Crystal record: BiIn2LaTe6 (Cm)

This crystal was derived from BiIn2SbTe6 (Cm; itself made from Sb2Te3 by substitution) by replacing Sb by La.

The geometry is from r2SCAN+D3(BJ) (our DFT code, 500 eV cutoff) under symmetry constraints. Values from the hybrid HSE06+D3(BJ) (our DFT code) and rVV10 (our DFT code) follow a separate relaxation.

Computing times, on virtual CPUs of a shared AMD EPYC server
Method | k-points | One run
r2SCAN+D3(BJ) (our DFT code) | 7×4×7 | 2.6 min on 2 CPUs
rVV10 (our DFT code) | 7×4×7 | 1.8 min on 2 CPUs
r2SCAN+rVV10 (VASP) | 7×4×7 | not given
HSE06+D3(BJ) (our DFT code) | 7×4×7 | 2.4 min on 12 CPUs
One run is the wall time to compute the 10-atom cell from scratch, at fixed geometry with those k-points, plus any analysis of its bands, orbitals and charges, which differs between methods.

A machine-learned potential finds that this structure, once disturbed, distorts and gains at least 6 meV per atom. Spin-orbit coupling is left out of the properties listed below, though the crystal holds Bi and Te. HSE06+D3(BJ) (our DFT code): In tests on layered crystals, this functional made a layer's own lattice about 1% too small, and put the layers about 3% too close.

Property | Method and value
Band gap (eV) | r2SCAN+D3(BJ) gives 0.59, HSE06+D3(BJ) gives 0.64, rVV10 gives 0.16
Formation energy (eV/atom) | r2SCAN+D3(BJ) gives −0.656, HSE06+D3(BJ) gives −0.618, rVV10 gives −0.503
Volume per atom (Å³) | r2SCAN+D3(BJ) gives 34.85, HSE06+D3(BJ) gives 32.15, rVV10 gives 35.79
Harmonic-mean electron mass (m_e) | r2SCAN+D3(BJ) gives 0.306, HSE06+D3(BJ) gives 0.234

In r2SCAN+D3(BJ) the gap is indirect; the valence edge is mainly Te p; the conduction edge is mainly Te p and In s.

At 0 K, r2SCAN+D3(BJ) finds no imaginary vibration at the zone centre, though rVV10 finds it unstable against strain.

Monoclinic, Cm (No. 8), with a = 21.496 Å, b = 4.324 Å, c = 7.629 Å, β = 100.5°
In 2a (0.6153, 0, 0.161), 2a (0.8879, 0, 0.326)
La 2a (0.0862, 0, 0.690)
Te 2a (0.8234, 0, 0.623), 2a (0.6819, 0, 0.876), 2a (0.0108, 0, 0.027), 2a (0.3279, 0, 0.109), 2a (0.1715, 0, 0.382), 2a (0.4860, 0, 0.487)
Bi 2a (0.4091, 0, 0.819)